Relaxed structures: Ga4Sb3P

In Ga4Sb3P, a fraction x of the Ga atoms was replaced by Al. Every composition used one cell of 8 atoms with 4 of these sites, and the atoms and the lattice relaxed.

Ga4Sb3P (P-43m), relaxed in rev-vdW-DF2 (VASP):
{"group": "P-43m", "cell": {"a": 5.999}, "sites": [["Ga", "4e", 0.264, 0.264, 0.736], ["P", "1b", 0.5, 0.5, 0.5], ["Sb", "3d", 0, 0, 0.5]]}

Ga4Sb3P (P-43m), relaxed in r2SCAN+rVV10 (VASP):
{"group": "P-43m", "cell": {"a": 5.938}, "sites": [["Ga", "4e", 0.2642, 0.2642, 0.7358], ["P", "1b", 0.5, 0.5, 0.5], ["Sb", "3d", 0, 0, 0.5]]}

AlGa3Sb3P (R3m), relaxed in PBEsol (our DFT code):
{"group": "R3m", "cell": {"a": 8.412, "c": 10.322}, "sites": [["Al", "3a", 0, 0, 0.9819], ["Ga", "9b", 0.175, 0.35, 0.3389], ["P", "3a", 0, 0, 0.7472], ["Sb", "9b", 0.0016, 0.5008, 0.7514]]}

AlGa3Sb3P (R3m), relaxed in HSE06 (VASP):
{"group": "R3m", "cell": {"a": 8.445, "c": 10.353}, "sites": [["Al", "3a", 0, 0, 0.9831], ["Ga", "9b", 0.175, 0.3501, 0.3386], ["P", "3a", 0, 0, 0.7485], ["Sb", "9b", 0.0013, 0.5006, 0.7509]]}

AlGa3Sb3P (R3m), relaxed in optB88-vdW (CP2K):
{"group": "R3m", "cell": {"a": 8.571, "c": 10.491}, "sites": [["Al", "3a", 0, 0, 0.0177], ["Ga", "9b", 0.016, 0.508, 0.9943], ["P", "3a", 0, 0, 0.2509], ["Sb", "9b", 0.1682, 0.3364, 0.5828]]}

Al2Ga2Sb3P (Cmm2), relaxed in PBEsol (our DFT code):
{"group": "Cmm2", "cell": {"a": 8.424, "b": 8.442, "c": 5.959}, "sites": [["Al", "4e", 0, 0.2321, 0.0152], ["Ga", "4d", 0.2392, 0, 0.4863], ["P", "2a", 0, 0, 0.2553], ["Sb", "2b", 0, 0.5, 0.244], ["Sb", "4c", 0.25, 0.25, 0.7489]]}

Al2Ga2Sb3P (Cmm2), relaxed in rev-vdW-DF2 (VASP):
{"group": "Cmm2", "cell": {"a": 8.497, "b": 8.508, "c": 6.005}, "sites": [["Al", "4e", 0, 0.2318, 0.9847], ["Ga", "4d", 0.2395, 0, 0.5137], ["P", "2a", 0, 0, 0.7459], ["Sb", "2b", 0, 0.5, 0.7568], ["Sb", "4c", 0.25, 0.25, 0.2504]]}

Al2Ga2Sb3P (Cmm2), relaxed in r2SCAN+rVV10 (VASP):
{"group": "Cmm2", "cell": {"a": 8.434, "b": 8.447, "c": 5.958}, "sites": [["Al", "4e", 0, 0.2323, 0.9847], ["Ga", "4d", 0.2389, 0, 0.5136], ["P", "2a", 0, 0, 0.746], ["Sb", "2b", 0, 0.5, 0.7553], ["Sb", "4c", 0.25, 0.25, 0.2511]]}

Al2Ga2Sb3P (Cmm2), relaxed in HSE06 (VASP):
{"group": "Cmm2", "cell": {"a": 8.454, "b": 8.462, "c": 5.977}, "sites": [["Al", "4e", 0, 0.2331, 0.9852], ["Ga", "4d", 0.2387, 0, 0.5135], ["P", "2a", 0, 0, 0.7471], ["Sb", "2b", 0, 0.5, 0.7546], ["Sb", "4c", 0.25, 0.25, 0.2505]]}

Al2Ga2Sb3P (Cmm2), relaxed in optB88-vdW (CP2K):
{"group": "Cmm2", "cell": {"a": 8.561, "b": 8.569, "c": 6.046}, "sites": [["Al", "4d", 0.2329, 0, 0.9853], ["Ga", "4e", 0, 0.2393, 0.5137], ["P", "2a", 0, 0, 0.7493], ["Sb", "2b", 0, 0.5, 0.7568], ["Sb", "4c", 0.25, 0.25, 0.2479]]}

Al3GaSb3P (R3m), relaxed in PBEsol (our DFT code):
{"group": "R3m", "cell": {"a": 8.448, "c": 10.333}, "sites": [["Al", "9b", 0.1776, 0.3551, 0.8374], ["Ga", "3a", 0, 0, 0.4895], ["P", "3a", 0, 0, 0.2526], ["Sb", "9b", 0.1676, 0.3351, 0.5819]]}

Al3GaSb3P (R3m), relaxed in HSE06 (VASP):
{"group": "R3m", "cell": {"a": 8.466, "c": 10.363}, "sites": [["Al", "9b", 0.1772, 0.3543, 0.8375], ["Ga", "3a", 0, 0, 0.4889], ["P", "3a", 0, 0, 0.2514], ["Sb", "9b", 0.1674, 0.3349, 0.5824]]}

Al3GaSb3P (R3m), relaxed in optB88-vdW (CP2K):
{"group": "R3m", "cell": {"a": 8.55, "c": 10.481}, "sites": [["Al", "9b", 0.0206, 0.5103, 0.9958], ["Ga", "3a", 0, 0, 0.0114], ["P", "3a", 0, 0, 0.2503], ["Sb", "9b", 0.0027, 0.5014, 0.2503]]}

Al4Sb3P (P-43m), relaxed in rev-vdW-DF2 (VASP):
{"group": "P-43m", "cell": {"a": 6.021}, "sites": [["Al", "4e", 0.2649, 0.2649, 0.7351], ["P", "1b", 0.5, 0.5, 0.5], ["Sb", "3d", 0, 0, 0.5]]}

Al4Sb3P (P-43m), relaxed in r2SCAN+rVV10 (VASP):
{"group": "P-43m", "cell": {"a": 5.987}, "sites": [["Al", "4e", 0.2648, 0.2648, 0.7352], ["P", "1b", 0.5, 0.5, 0.5], ["Sb", "3d", 0, 0, 0.5]]}

Al4Sb3P (P-43m), relaxed in optB88-vdW (CP2K):
{"group": "P-43m", "cell": {"a": 6.042}, "sites": [["Al", "4e", 0.2643, 0.2643, 0.7357], ["P", "1b", 0.5, 0.5, 0.5], ["Sb", "3d", 0, 0, 0.5]]}
